RbMgMnCl6 (C2)

The starting structure is a calculated one from the Alexandria database (agm005090205).

Our DFT code relaxed the cell in HSE06, with our DFT code's soft PAW datasets, plane waves to 420 eV, Gaussian smearing of 0.02 eV. That geometry also served for MS1 (VASP). A copy was also relaxed with r2SCAN (our DFT code) and r2SCAN+rVV10 (our DFT code).

Computing times, on virtual CPUs of a shared Intel Xeon server
Method | k-points | One run
HSE06 (our DFT code) | 4×4×3 | 4.2 min on 2 CPUs
r2SCAN (our DFT code) | 4×4×3 | 2.9 min on 1 CPU
MS1 (VASP) | 4×4×3 | not given
r2SCAN+rVV10 (our DFT code) | 4×4×3 | 1.8 min on 1 CPU
HSEsol (our DFT code) | 3×3×2 | 3.1 min on 1 CPU
PBEsol+DMFT (w2dynamics) | 6×6×4 | not given
One run is the wall time to compute the 9-atom cell from scratch, at fixed geometry with those k-points, plus any analysis of its bands, orbitals and charges, which differs between methods. DMFT's k-points and times are for primitive cells, which can have fewer atoms, and one run covers its bands and all the iterations of its loop.

The formation energy's elemental references include antiferromagnetic fcc Mn. MS1 is a meta-GGA “made simple”, with one fitted parameter. MS1 typically makes a semiconductor's gap 0.6 eV too narrow. Bulk RbMgMnCl6 was computed with parallel spins. At its relaxed geometry under PBEsol, the lower of two antiparallel starts ends within 15 meV per magnetic atom, so the true order is left open.

The crystal is monoclinic (C2). Its primitive cell in fractional coordinates:
a, b, c = 6.319, 6.319, 7.415 Å; α, β, γ = 91.17°, 91.17°, 117.06°
Mg 0.3252 0.6748 0.5
Cl 0.6382 0.6122 0.6832
Cl 0.3878 0.3618 0.3168
Cl 0.9879 0.3574 0.6754
Cl 0.6426 0.0121 0.3246
Cl 0.3768 0.9982 0.7038
Cl 0.0018 0.6232 0.2962
Mn 0.6693 0.3307 0.5
Rb 0.0006 0.9994 0

Rb has 6 Cl at 3.27 to 3.36 Å; Mg has 6 Cl at 2.41 to 2.57 Å; Mn has 6 Cl at 2.30 to 2.61 Å.

Method | Band gap (eV) | Formation energy (eV/atom) | Spin moment per atom (μB) | Volume per atom (Å³)
HSE06 | 1.99 | −1.695 | 0.44 | 29.27
r2SCAN | 0.74 | −1.841 | 0.44 | 28.75
MS1 | 1.05 | n/a | 0.44 | n/a
r2SCAN+rVV10 | 0.73 | −1.892 | 0.44 | 27.87

Dynamical mean-field theory (PBEsol+DMFT in w2dynamics; U = 6.8 eV and J = 0.76 eV on Mn d; a static U of 4 eV on Cl p) describes the paramagnet at 600 K. Such results depend on U and J, and a gap is typically 0.6 eV off. The paramagnet is an insulator, whose states are 45% Mn d just below the gap and 52% just above. It has a gap of about 1.1 eV and unscreened d moments of up to 4.1 μB.

At 0 K, PBEsol in our DFT code finds no imaginary vibration at the zone centre. The machine-learned potential SevenNet-0 relaxes the crystal into a higher symmetry, or very nearly so.